HfTi3CrC5 (R3m)

The starting structure is that of Ti4CrC5 (R-3m), with 1/4 of the Ti replaced by Hf in one ordered arrangement.

The geometry is from r2SCAN (VASP, 520 eV cutoff) under symmetry constraints. Values from PBEsol (VASP) and the machine-learned potential PET-OMat-S follow a separate relaxation.

Computing times, on virtual CPUs of a shared Intel Xeon server
Method | k-points | One run
r2SCAN (VASP) | 11×11×11 | 3.5 min on 8 CPUs
PBEsol (VASP) | 11×11×11 | 3.1 min on 4 CPUs
revTPSS (VASP) | 11×11×11 | 13 min on 2 CPUs
SCAN+rVV10 (VASP) | 11×11×11 | 2.8 min on 12 CPUs
PET-OMat-S | n/a | under 1 s on 1 CPU
One run is the wall time to compute the 10-atom cell from scratch, at fixed geometry with those k-points, plus any analysis of its bands, orbitals and charges, which differs between methods.

The properties listed below are for a state with no moment on Cr. The formation energy's elemental references include diamond-cubic C. The density of states is a broadened average over interpolated bands, and can be 20% or more from the value at the Fermi level itself.

Formation energy (eV/atom): r2SCAN gives −0.764, PBEsol gives −0.699, PET-OMat-S gives −0.660
Volume per atom (Å³): r2SCAN gives 10.23, PBEsol gives 9.99, PET-OMat-S gives 10.32
Bulk modulus (GPa): PET-OMat-S gives 247
Density of states at E_F (states/eV per atom): r2SCAN gives 0.31, PBEsol gives 0.31

It has no band gap in r2SCAN.

At 0 K, PET-OMat-S finds it unstable, with imaginary vibration in a supercell of 40 atoms (down to 51i cm⁻¹).

The crystal is trigonal (R3m). Its primitive cell in extended XYZ format, in Å:
10
Lattice="-1.5394 -2.6663 0 1.5394 -2.6663 0 1.5394 0.8888 12.4607" pbc="T T T"
C 1.539 -2.666 3.57
C 0 -1.778 8.837
C 1.539 -0.889 6.335
C 0 -1.778 1.078
C 1.539 -2.666 11.329
Ti 1.539 -0.889 10.091
Ti 1.539 -2.666 7.589
Ti 0 -3.555 2.317
Cr 0 -1.778 12.433
Hf 0 -1.778 4.955